Relaxed structures: AgInSe2

In AgInSe2, every In atom was replaced by B, Al or Tl. Each began in the structure of AgInSe2, and the atoms and the lattice relaxed within its symmetry.

AgInSe2 (I-42d), relaxed in PBEsol+D3(BJ) (GPAW):
{"group": "I-42d", "cell": {"a": 5.999, "c": 11.722}, "sites": [["Ag", "4a", 0, 0, 0], ["In", "4b", 0, 0, 0.5], ["Se", "8d", 0.2491, 0.75, 0.125]]}

AgInSe2 (I-42d), relaxed in MS-PBEl (VASP):
{"group": "I-42d", "cell": {"a": 6.165, "c": 11.989}, "sites": [["Ag", "4a", 0, 0, 0], ["In", "4b", 0, 0, 0.5], ["Se", "8d", 0.2456, 0.75, 0.625]]}

AgBSe2 (I-42d), relaxed in MS-PBEl (VASP):
{"group": "I-42d", "cell": {"a": 5.756, "c": 9.282}, "sites": [["Ag", "4a", 0, 0, 0], ["B", "4b", 0, 0, 0.5], ["Se", "8d", 0.1712, 0.75, 0.625]]}

AgBSe2 (I-42d), relaxed in LDA (SIESTA):
{"group": "I-42d", "cell": {"a": 5.691, "c": 9.195}, "sites": [["Ag", "4a", 0, 0, 0], ["B", "4b", 0, 0, 0.5], ["Se", "8d", 0.1752, 0.75, 0.625]]}

AgAlSe2 (I-42d), relaxed in r2SCAN (our DFT code):
{"group": "I-42d", "cell": {"a": 6.002, "c": 10.933}, "sites": [["Ag", "4a", 0, 0, 0], ["Al", "4b", 0, 0, 0.5], ["Se", "8d", 0.2125, 0.75, 0.625]]}

AgAlSe2 (I-42d), relaxed in PBEsol+D3(BJ) (GPAW):
{"group": "I-42d", "cell": {"a": 5.856, "c": 10.9}, "sites": [["Ag", "4a", 0, 0, 0], ["Al", "4b", 0, 0, 0.5], ["Se", "8d", 0.2214, 0.75, 0.625]]}

AgAlSe2 (I-42d), relaxed in MS-PBEl (VASP):
{"group": "I-42d", "cell": {"a": 6.004, "c": 11.078}, "sites": [["Ag", "4a", 0, 0, 0], ["Al", "4b", 0, 0, 0.5], ["Se", "8d", 0.2147, 0.75, 0.625]]}

AgAlSe2 (I-42d), relaxed in LDA (SIESTA):
{"group": "I-42d", "cell": {"a": 5.899, "c": 10.937}, "sites": [["Ag", "4a", 0, 0, 0], ["Al", "4b", 0, 0, 0.5], ["Se", "8d", 0.2199, 0.75, 0.625]]}

AgTlSe2 (I-42d), relaxed in r2SCAN (our DFT code):
{"group": "I-42d", "cell": {"a": 6.178, "c": 12.267}, "sites": [["Ag", "4a", 0, 0, 0], ["Se", "8d", 0.2422, 0.75, 0.125], ["Tl", "4b", 0, 0, 0.5]]}

AgTlSe2 (I-42d), relaxed in PBEsol+D3(BJ) (GPAW):
{"group": "I-42d", "cell": {"a": 6.027, "c": 12.055}, "sites": [["Ag", "4a", 0, 0, 0], ["Se", "8d", 0.2368, 0.75, 0.125], ["Tl", "4b", 0, 0, 0.5]]}

AgTlSe2 (I-42d), relaxed in MS-PBEl (VASP):
{"group": "I-42d", "cell": {"a": 6.196, "c": 12.336}, "sites": [["Ag", "4a", 0, 0, 0], ["Se", "8d", 0.2407, 0.75, 0.125], ["Tl", "4b", 0, 0, 0.5]]}

AgTlSe2 (I-42d), relaxed in LDA (SIESTA):
{"group": "I-42d", "cell": {"a": 6.073, "c": 12.248}, "sites": [["Ag", "4a", 0, 0, 0], ["Se", "8d", 0.2346, 0.75, 0.125], ["Tl", "4b", 0, 0, 0.5]]}

AgTlSe2 (I-42d), held on the lattice of AgInSe2, relaxed in r2SCAN (our DFT code):
{"group": "I-42d", "cell": {"a": 6.151, "c": 11.874}, "sites": [["Ag", "4a", 0, 0, 0], ["Se", "8d", 0.2415, 0.75, 0.125], ["Tl", "4b", 0, 0, 0.5]]}

AgTlSe2 (I-42d), held on the lattice of AgInSe2, relaxed in PBEsol (our DFT code):
{"group": "I-42d", "cell": {"a": 6.063, "c": 11.878}, "sites": [["Ag", "4a", 0, 0, 0], ["Se", "8d", 0.236, 0.75, 0.125], ["Tl", "4b", 0, 0, 0.5]]}

AgTlSe2 (I-42d), held on the lattice of AgInSe2, relaxed in PBEsol+D3(BJ) (GPAW):
{"group": "I-42d", "cell": {"a": 5.999, "c": 11.721}, "sites": [["Ag", "4a", 0, 0, 0], ["Se", "8d", 0.2367, 0.75, 0.125], ["Tl", "4b", 0, 0, 0.5]]}

AgTlSe2 (I-42d), held on the lattice of AgInSe2, relaxed in MS-PBEl (VASP):
{"group": "I-42d", "cell": {"a": 6.164, "c": 11.989}, "sites": [["Ag", "4a", 0, 0, 0], ["Se", "8d", 0.2399, 0.75, 0.125], ["Tl", "4b", 0, 0, 0.5]]}

AgTlSe2 (I-42d), held on the lattice of AgInSe2, relaxed in LDA (SIESTA):
{"group": "I-42d", "cell": {"a": 6.042, "c": 11.839}, "sites": [["Ag", "4a", 0, 0, 0], ["Se", "8d", 0.235, 0.75, 0.125], ["Tl", "4b", 0, 0, 0.5]]}
